Relaxed structures: ScZn2

The crystal structure of ScZn2 was changed from P6/mmm to P-62m, Fd-3m or Imma. The composition was held, and the atoms and the lattice relaxed within each structure's symmetry.

ScZn2 (P6/mmm), relaxed in BEEF-vdW (VASP):
{"group": "P6/mmm", "cell": {"a": 4.399, "c": 3.181}, "sites": [["Sc", "1a", 0, 0, 0], ["Zn", "2d", "1/3", "2/3", 0.5]]}

ScZn2 (P6/mmm), relaxed in r2SCAN+D3(BJ)-ATM (our DFT code):
{"group": "P6/mmm", "cell": {"a": 4.29, "c": 3.173}, "sites": [["Sc", "1a", 0, 0, 0], ["Zn", "2d", "1/3", "2/3", 0.5]]}

ScZn2 (P-62m), relaxed in BEEF-vdW (VASP):
{"group": "P-62m", "cell": {"a": 7.178, "c": 3.574}, "sites": [["Sc", "3f", 0, 0.5967, 0], ["Zn", "1a", 0, 0, 0], ["Zn", "2d", "1/3", "2/3", 0.5], ["Zn", "3g", 0, 0.2667, 0.5]]}

ScZn2 (P-62m), relaxed in r2SCAN+D3(BJ)-ATM (our DFT code):
{"group": "P-62m", "cell": {"a": 7.008, "c": 3.541}, "sites": [["Sc", "3f", 0, 0.5939, 0], ["Zn", "1a", 0, 0, 0], ["Zn", "2d", "1/3", "2/3", 0.5], ["Zn", "3g", 0, 0.2631, 0.5]]}

ScZn2 (Fd-3m), relaxed in PBEsol (our DFT code):
{"group": "Fd-3m", "origin": 2, "cell": {"a": 7.3}, "sites": [["Sc", "8a", 0.125, 0.125, 0.125], ["Zn", "16d", 0, 0, 0.5]]}

ScZn2 (Fd-3m), relaxed in BEEF-vdW (VASP):
{"group": "Fd-3m", "origin": 2, "cell": {"a": 7.461}, "sites": [["Sc", "8a", 0.125, 0.125, 0.125], ["Zn", "16d", 0, 0, 0.5]]}

ScZn2 (Fd-3m), relaxed in r2SCAN+D3(BJ)-ATM (our DFT code):
{"group": "Fd-3m", "origin": 2, "cell": {"a": 7.317}, "sites": [["Sc", "8a", 0.125, 0.125, 0.125], ["Zn", "16d", 0, 0, 0.5]]}

ScZn2 (Cmmm), relaxed in r2SCAN (our DFT code):
{"group": "Cmmm", "cell": {"a": 4.312, "b": 7.459, "c": 3.188}, "sites": [["Sc", "2d", 0, 0, 0.5], ["Zn", "4i", 0, 0.3333, 0]]}

ScZn2 (started in Cmmm), relaxed in PBEsol (our DFT code):
{"group": "P6/mmm", "cell": {"a": 4.292, "c": 3.134}, "sites": [["Sc", "1b", 0, 0, 0.5], ["Zn", "2c", "1/3", "2/3", 0]]}

ScZn2 (Cmmm), relaxed in BEEF-vdW (VASP):
{"group": "Cmmm", "cell": {"a": 4.402, "b": 7.629, "c": 3.177}, "sites": [["Sc", "2d", 0, 0, 0.5], ["Zn", "4i", 0, 0.3334, 0]]}

ScZn2 (Cmmm), relaxed in r2SCAN+D3(BJ)-ATM (our DFT code):
{"group": "Cmmm", "cell": {"a": 4.296, "b": 7.431, "c": 3.165}, "sites": [["Sc", "2d", 0, 0, 0.5], ["Zn", "4i", 0, 0.3333, 0]]}
